Relaxed structures: InTe

In InTe, one Te atom in 16 was replaced by P or I. All runs used one cell of 32 atoms, in which the atoms and the lattice relaxed.

InTe (I4/mcm), relaxed in HSE06 (VASP):
{"group": "I4/mcm", "cell": {"a": 8.518, "c": 7.156}, "sites": [["In", "4a", 0, 0, 0.25], ["In", "4b", 0, 0.5, 0.25], ["Te", "8h", 0.1813, 0.3187, 0.5]]}

InTe (I4/mcm), relaxed in B1WC (VASP):
{"group": "I4/mcm", "cell": {"a": 8.203, "c": 7.084}, "sites": [["In", "4a", 0, 0, 0.25], ["In", "4b", 0, 0.5, 0.25], ["Te", "8h", 0.1887, 0.3113, 0.5]]}

P substituting for Te in InTe (I4/mcm), 1 in 16, spin-polarized, relaxed in r2SCAN (our DFT code):
{"group": "Imm2", "cell": {"a": 11.977, "b": 14.378, "c": 11.984}, "sites": [["In", "4d", 0, 0.1176, 0.5135], ["In", "4d", 0, 0.1242, 0.0037], ["In", "4d", 0, 0.3745, 0.0045], ["In", "4d", 0, 0.3745, 0.4962], ["In", "8e", 0.2141, 0.1149, 0.7401], ["In", "8e", 0.2419, 0.1289, 0.2517], ["P", "2a", 0, 0, 0.6767], ["Te", "2a", 0, 0, 0.3207], ["Te", "2b", 0, 0.5, 0.3164], ["Te", "2b", 0, 0.5, 0.6781], ["Te", "4c", 0.182, 0.5, 0.9958], ["Te", "4c", 0.1834, 0, 0.999], ["Te", "4d", 0, 0.2488, 0.8198], ["Te", "4d", 0, 0.249, 0.1844], ["Te", "8e", 0.1812, 0.2466, 0.5019]]}

P substituting for Te in InTe (I4/mcm), 1 in 16, spin-polarized, relaxed in PBEsol (our DFT code):
{"group": "Imm2", "cell": {"a": 11.572, "b": 14.111, "c": 11.588}, "sites": [["In", "4d", 0, 0.1173, 0.5183], ["In", "4d", 0, 0.1245, 0.0025], ["In", "4d", 0, 0.3741, 0.4952], ["In", "4d", 0, 0.3744, 0.002], ["In", "8e", 0.228, 0.1169, 0.7439], ["In", "8e", 0.2445, 0.1274, 0.2498], ["P", "2a", 0, 0, 0.6885], ["Te", "2a", 0, 0, 0.3157], ["Te", "2b", 0, 0.5, 0.3061], ["Te", "2b", 0, 0.5, 0.6852], ["Te", "4c", 0.1907, 0.5, 0.995], ["Te", "4c", 0.1919, 0, 0.0008], ["Te", "4d", 0, 0.2488, 0.81], ["Te", "4d", 0, 0.2504, 0.1921], ["Te", "8e", 0.1897, 0.2478, 0.4995]]}

I substituting for Te in InTe (I4/mcm), 1 in 16, relaxed in r2SCAN (our DFT code):
{"group": "Imm2", "cell": {"a": 12.216, "b": 14.434, "c": 12.205}, "sites": [["I", "2a", 0, 0, 0.6674], ["In", "4d", 0, 0.1253, 0.9994], ["In", "4d", 0, 0.1322, 0.4791], ["In", "4d", 0, 0.3755, 0.504], ["In", "4d", 0, 0.376, 0], ["In", "8e", 0.2348, 0.3689, 0.2603], ["In", "8e", 0.2417, 0.378, 0.7509], ["Te", "2a", 0, 0, 0.3102], ["Te", "2b", 0, 0.5, 0.3225], ["Te", "2b", 0, 0.5, 0.6841], ["Te", "4c", 0.1799, 0.5, 0.0022], ["Te", "4c", 0.18, 0, 0.9982], ["Te", "4d", 0, 0.2514, 0.1801], ["Te", "4d", 0, 0.2522, 0.8205], ["Te", "8e", 0.1815, 0.2523, 0.501]]}

I substituting for Te in InTe (I4/mcm), 1 in 16, relaxed in PBEsol (our DFT code):
{"group": "Imm2", "cell": {"a": 11.785, "b": 14.171, "c": 11.788}, "sites": [["I", "2a", 0, 0, 0.6763], ["In", "4d", 0, 0.1256, 0], ["In", "4d", 0, 0.1324, 0.4788], ["In", "4d", 0, 0.3757, 0.5041], ["In", "4d", 0, 0.3759, 0.0006], ["In", "8e", 0.2414, 0.3715, 0.2558], ["In", "8e", 0.2462, 0.3766, 0.7514], ["Te", "2a", 0, 0, 0.3006], ["Te", "2b", 0, 0.5, 0.3144], ["Te", "2b", 0, 0.5, 0.6924], ["Te", "4c", 0.1882, 0, 0.9997], ["Te", "4c", 0.1886, 0.5, 0.0032], ["Te", "4d", 0, 0.251, 0.1893], ["Te", "4d", 0, 0.2519, 0.8127], ["Te", "8e", 0.1906, 0.2521, 0.5026]]}

I substituting for Te in InTe (I4/mcm), 1 in 16, relaxed in HSE06 (VASP):
{"group": "Imm2", "cell": {"a": 12.092, "b": 14.367, "c": 12.088}, "sites": [["I", "2a", 0, 0, 0.6688], ["In", "4d", 0, 0.1255, 0.0005], ["In", "4d", 0, 0.1323, 0.4783], ["In", "4d", 0, 0.3755, 0.5046], ["In", "4d", 0, 0.3759, 0.0003], ["In", "8e", 0.2384, 0.3714, 0.2578], ["In", "8e", 0.2446, 0.3766, 0.7502], ["Te", "2a", 0, 0, 0.3077], ["Te", "2b", 0, 0.5, 0.322], ["Te", "2b", 0, 0.5, 0.6857], ["Te", "4c", 0.1813, 0.5, 0.0025], ["Te", "4c", 0.1814, 0, 0.9997], ["Te", "4d", 0, 0.2515, 0.1825], ["Te", "4d", 0, 0.2517, 0.8198], ["Te", "8e", 0.1832, 0.2521, 0.5017]]}
